Relaxed structures: Co4Pd3Ni

In Co4Pd3Ni, every Ni atom was replaced by Cu, Ru or Ir. Each began in the structure of Co4Pd3Ni, and the atoms and the lattice relaxed within its symmetry.

Co4Pd3Cu (Immm), spin-polarized, relaxed in PBEsol (VASP):
{"group": "Immm", "cell": {"a": 3.572, "b": 3.747, "c": 14.662}, "sites": [["Co", "4i", 0, 0, 0.2506], ["Co", "4j", 0, 0.5, 0.1386], ["Cu", "2a", 0, 0, 0], ["Pd", "2c", 0, 0, 0.5], ["Pd", "4j", 0, 0.5, 0.3706]]}

Co4Pd3Ru (Immm), spin-polarized, relaxed in PBEsol (VASP):
{"group": "Immm", "cell": {"a": 3.711, "b": 3.719, "c": 14.504}, "sites": [["Co", "4i", 0, 0, 0.252], ["Co", "4j", 0, 0.5, 0.3653], ["Pd", "2c", 0, 0, 0.5], ["Pd", "4j", 0, 0.5, 0.1314], ["Ru", "2a", 0, 0, 0]]}

Co4Pd3Ir (Immm), spin-polarized, relaxed in PBEsol (VASP):
{"group": "Immm", "cell": {"a": 3.712, "b": 3.74, "c": 14.51}, "sites": [["Co", "4i", 0, 0, 0.2515], ["Co", "4j", 0, 0.5, 0.365], ["Ir", "2a", 0, 0, 0], ["Pd", "2c", 0, 0, 0.5], ["Pd", "4j", 0, 0.5, 0.1322]]}
